Crystal record: In4SiO8 (C2/m)

The starting structure is that of Ga4GeO8 (C2/m), with Ga replaced by In and Ge replaced by Si.

r2SCAN: meta-GGA DFT (VASP), gave the structure
PBEsol: plane-wave DFT (Quantum ESPRESSO), relaxed for itself
MACE-MPA-0: machine-learned potential, relaxed for itself

Computing times, on virtual CPUs of a shared AMD EPYC server
Method | k-points | One run
r2SCAN (VASP) | 8×8×8 | not given
r2SCAN (GPAW) | 8×8×8 | 49 min on 8 CPUs
PBEsol (Quantum ESPRESSO) | 8×8×8 | not given
SCAN (VASP) | 8×8×8 | not given
MACE-MPA-0 | n/a | under 1 s on 1 CPU
One run is the wall time to compute the 13-atom cell from scratch, at fixed geometry with those k-points, plus any analysis of its bands, orbitals and charges, which differs between methods.

A machine-learned potential finds that this structure, once disturbed, distorts and gains at least 111 meV per atom.

The crystal is monoclinic (C2/m). Its primitive cell in POSCAR format:
In4SiO8
1.0
0 -3.1907 0
-6.6146 1.5953 0.1158
-0.6178 1.5953 -8.0045
O Si In
8 1 4
Direct
0.8726 0.4642 0.2811
0.1274 0.5358 0.7189
0.43 0.8246 0.0354
0.57 0.1754 0.9646
0.6465 0.8257 0.4674
0.8766 0.9586 0.7946
0.1234 0.0414 0.2054
0.3535 0.1743 0.5326
0 0 0
0.4558 0.6542 0.2574
0.5442 0.3458 0.7426
0.7522 0.1526 0.3519
0.2478 0.8474 0.6481

At 0 K, MACE-MPA-0 finds it unstable, with imaginary vibration at the zone centre (down to 286i cm⁻¹).

Property | r2SCAN | PBEsol | MACE-MPA-0
Band gap (eV) | 1.74 | 1.24 | n/a
Formation energy (eV/atom) | −1.921 | −1.766 | −1.825
Volume per atom (Å³) | 13.01 | 12.86 | 13.64
Bulk modulus (GPa) | n/a | n/a | 97
Harmonic-mean electron mass (m_e) | 0.253 | n/a | n/a

In r2SCAN the gap is indirect; the valence edge is mainly O p; the conduction edge is mainly In s and O s.